Relaxed structures: InAl4N5

Biaxial strain was applied to InAl4N5 in the (001) plane. Positive strain is tensile. Indices refer to the conventional cell of the ordered crystal (Imm2). The atoms and the rest of the lattice relaxed, so that the only stress is the imposed one.

InAl4N5 (Imm2), -1% biaxial strain in the (001) plane, relaxed in r2SCAN (VASP):
{"group": "Imm2", "cell": {"a": 3.13, "b": 15.789, "c": 4.529}, "sites": [["Al", "4d", 0, 0.1054, 0.9998], ["Al", "4d", 0, 0.2963, 0.003], ["In", "2b", 0, 0.5, 0.0034], ["N", "2a", 0, 0, 0.1883], ["N", "4d", 0, 0.2, 0.2595], ["N", "4d", 0, 0.3877, 0.2669]]}

InAl4N5 (Imm2), -1% biaxial strain in the (001) plane, relaxed in PBEsol (VASP):
{"group": "Imm2", "cell": {"a": 3.135, "b": 15.803, "c": 4.534}, "sites": [["Al", "4d", 0, 0.1053, 0.9999], ["Al", "4d", 0, 0.2963, 0.0023], ["In", "2b", 0, 0.5, 0.0036], ["N", "2a", 0, 0, 0.1905], ["N", "4d", 0, 0.2001, 0.2592], ["N", "4d", 0, 0.3881, 0.2664]]}

InAl4N5 (Imm2), -2% biaxial strain in the (001) plane, relaxed in r2SCAN (VASP):
{"group": "Imm2", "cell": {"a": 3.098, "b": 15.63, "c": 4.576}, "sites": [["Al", "4d", 0, 0.1054, 0.9998], ["Al", "4d", 0, 0.2963, 0.003], ["In", "2b", 0, 0.5, 0.0031], ["N", "2a", 0, 0, 0.1892], ["N", "4d", 0, 0.1999, 0.2595], ["N", "4d", 0, 0.3877, 0.2666]]}

InAl4N5 (Imm2), -2% biaxial strain in the (001) plane, relaxed in PBEsol (VASP):
{"group": "Imm2", "cell": {"a": 3.104, "b": 15.643, "c": 4.583}, "sites": [["Al", "4d", 0, 0.1053, 0.0001], ["Al", "4d", 0, 0.2963, 0.9976], ["In", "2b", 0, 0.5, 0.9967], ["N", "2a", 0, 0, 0.8086], ["N", "4d", 0, 0.1999, 0.7408], ["N", "4d", 0, 0.388, 0.7339]]}

InAl4N5 (Imm2), -3% biaxial strain in the (001) plane, relaxed in r2SCAN (VASP):
{"group": "Imm2", "cell": {"a": 3.067, "b": 15.47, "c": 4.621}, "sites": [["Al", "4d", 0, 0.1054, 0.0002], ["Al", "4d", 0, 0.2962, 0.9969], ["In", "2b", 0, 0.5, 0.9973], ["N", "2a", 0, 0, 0.8099], ["N", "4d", 0, 0.1997, 0.7405], ["N", "4d", 0, 0.3876, 0.7337]]}

InAl4N5 (Imm2), -3% biaxial strain in the (001) plane, relaxed in PBEsol (VASP):
{"group": "Imm2", "cell": {"a": 3.072, "b": 15.483, "c": 4.63}, "sites": [["Al", "4d", 0, 0.1052, 0.9999], ["Al", "4d", 0, 0.2963, 0.0025], ["In", "2b", 0, 0.5, 0.003], ["N", "2a", 0, 0, 0.1923], ["N", "4d", 0, 0.1998, 0.2592], ["N", "4d", 0, 0.3879, 0.2658]]}

InAl4N5 (Imm2), -3% biaxial strain in the (001) plane, other dimensions held, relaxed in r2SCAN (VASP):
{"group": "Imm2", "cell": {"a": 3.067, "b": 15.47, "c": 4.48}, "sites": [["Al", "4d", 0, 0.1056, 0.0001], ["Al", "4d", 0, 0.296, 0.9977], ["In", "2b", 0, 0.5, 0.9953], ["N", "2a", 0, 0, 0.8123], ["N", "4d", 0, 0.1999, 0.7401], ["N", "4d", 0, 0.3874, 0.7333]]}

InAl4N5 (Imm2), -3% biaxial strain in the (001) plane, other dimensions held, relaxed in PBEsol (VASP):
{"group": "Imm2", "cell": {"a": 3.072, "b": 15.483, "c": 4.484}, "sites": [["Al", "4d", 0, 0.1054, 0.0001], ["Al", "4d", 0, 0.2961, 0.0017], ["In", "2b", 0, 0.5, 0.0049], ["N", "2a", 0, 0, 0.1898], ["N", "4d", 0, 0.2, 0.2596], ["N", "4d", 0, 0.3877, 0.2663]]}
